Relaxed structures: Fe3PdN

In Fe3PdN, every Pd atom was replaced by Ni, Ga or Rh. Each began in the structure of Fe3PdN, and the atoms and the lattice relaxed within its symmetry.

Fe3RhN (Pm-3m), spin-polarized, relaxed in PBEsol (VASP):
{"group": "Pm-3m", "cell": {"a": 3.776}, "sites": [["Fe", "3c", 0, 0.5, 0.5], ["N", "1b", 0.5, 0.5, 0.5], ["Rh", "1a", 0, 0, 0]]}

Fe3NiN (Pm-3m), held on the lattice of Fe3PdN, spin-polarized, relaxed in PBEsol (VASP):
{"group": "Pm-3m", "cell": {"a": 3.799}, "sites": [["Fe", "3c", 0, 0.5, 0.5], ["N", "1b", 0.5, 0.5, 0.5], ["Ni", "1a", 0, 0, 0]]}
